Relaxed structures: Ar

In pure Ar, every Ar atom was replaced by Ne, Kr or Xe. Each began in the structure of Ar, and the atoms and the lattice relaxed within its symmetry.

Ar (Fm-3m), relaxed in r2SCAN+D3(BJ)-ATM+SOC (our DFT code):
{"group": "Fm-3m", "cell": {"a": 5.306}, "sites": [["Ar", "4a", 0, 0, 0]]}

Ne (Fm-3m), unstable to distortion according to a learned potential, relaxed in PBEsol+D3(BJ) (GPAW):
{"group": "Fm-3m", "cell": {"a": 4.319}, "sites": [["Ne", "4a", 0, 0, 0]]}

Ne (Fm-3m), unstable to distortion according to a learned potential, relaxed in r2SCAN+D3(BJ)-ATM+SOC (our DFT code):
{"group": "Fm-3m", "cell": {"a": 4.109}, "sites": [["Ne", "4a", 0, 0, 0]]}

Xe (Fm-3m), relaxed in PBEsol+D3(BJ) (GPAW):
{"group": "Fm-3m", "cell": {"a": 6.002}, "sites": [["Xe", "4a", 0, 0, 0]]}

Xe (Fm-3m), relaxed in r2SCAN+D3(BJ)-ATM+SOC (our DFT code):
{"group": "Fm-3m", "cell": {"a": 6.27}, "sites": [["Xe", "4a", 0, 0, 0]]}
